Magnetic moments of ErGd2Ni11B4 (P6/mmm)

The starting structure is that of Er3Co11B4 (P6/mmm), with the Er on one of its sites replaced by Gd, and Co replaced by Ni.

Method
VASP relaxed the atoms and the lattice in PBE+U, with PBE PAW potentials (B, Ni_pv, Gd, Er_3), a 520 eV cutoff, Gaussian smearing of 0.1 eV, U = 6 eV on Gd f and 6×6×3 k-points along the computed cell's own vectors. The spins are collinear and spin–orbit coupling is left out, so no moment has an orbital part. An atom's moment is the part within a sphere round it, so the atoms' moments needn't add up to the cell's. In a test, a search of spin orders like the one below ended with antiparallel spins for three in four known antiferromagnets, and with parallel ones for seven in eight ferromagnets.

Computing times, on virtual CPUs of a shared server
Method | k-points | Work | Runs | Total CPU time
PBE+U (VASP) | 6×6×3 | 1 cell of 18 atoms, relaxed | 5 | 9.9 h
A total includes any relaxation, mostly from another method's geometry, and further runs for band edges, spin states, other properties or references, whose cells and meshes can differ.

The 4f electrons of Er are frozen in the core, as in Er³⁺, so no computed moment includes theirs. By Hund's rules the free ion has 9 μB, from spin and orbit together, and a crystal's field can lower that. The PBE+U formation energy is against the pure elements, each relaxed by the same method, and has no fitted corrections. In a test on known compounds, such values lay typically 0.05 eV per atom from measured enthalpies, and over 0.18 in one case of ten. It doesn't show whether the crystal is stable against other compounds.

Results
Net spin moment of the 18-atom cell, without the 4f electrons of Er: PBE+U gives 14.16 μB
Formation energy: PBE+U gives −0.452 eV/atom
Volume: PBE+U gives 12.02 Å³ per atom

In PBE+U the state given has parallel spins, and no gap or one of under 0.1 eV. Its spins started with sizes of 1.5 μB on Ni and 7 μB on Gd. The crystal was first relaxed from a start with the spin of Gd opposed to those of the 3d metals, and two other patterns of signs were then tried at that geometry. The first state is the one given. The nearest other had antiparallel spins that cancel, and lay 4 meV per atom of Gd above it. So small a difference leaves the true order open. The relaxation kept the symmetry of the atoms and their starting spins. Any distortions of under 0.02 Å were then averaged out.

Structure
The crystal is hexagonal (P6/mmm). Its 18-atom cell in JSON:
{"lattice_angstrom": [[4.9778, 0.0, 0.0], [-2.4889, 4.3109, 0.0], [0.0, 0.0, 10.0794]], "species": ["B", "B", "B", "B", "Ni", "Ni", "Ni", "Ni", "Ni", "Ni", "Ni", "Ni", "Ni", "Ni", "Ni", "Gd", "Gd", "Er"], "fractional": [[0.3333, 0.6667, 0.6536], [0.6667, 0.3333, 0.6536], [0.6667, 0.3333, 0.3464], [0.3333, 0.6667, 0.3464], [0.3333, 0.6667, 0.0], [0.6667, 0.3333, 0.0], [0.5, 0.0, 0.5], [0.0, 0.5, 0.5], [0.5, 0.5, 0.5], [0.5, 0.0, 0.7996], [0.0, 0.5, 0.7996], [0.5, 0.5, 0.7996], [0.5, 0.0, 0.2004], [0.0, 0.5, 0.2004], [0.5, 0.5, 0.2004], [0.0, 0.0, 0.6627], [0.0, 0.0, 0.3373], [0.0, 0.0, 0.0]]}

Spin moments in μB, without the 4f electrons of Er, in the same order of atoms:
PBE+U: −0.01 −0.01 −0.01 −0.01 −0.03 −0.03 0.01 0.01 0.01 −0.03 −0.03 −0.03 −0.03 −0.03 −0.03 6.90 6.90 0.03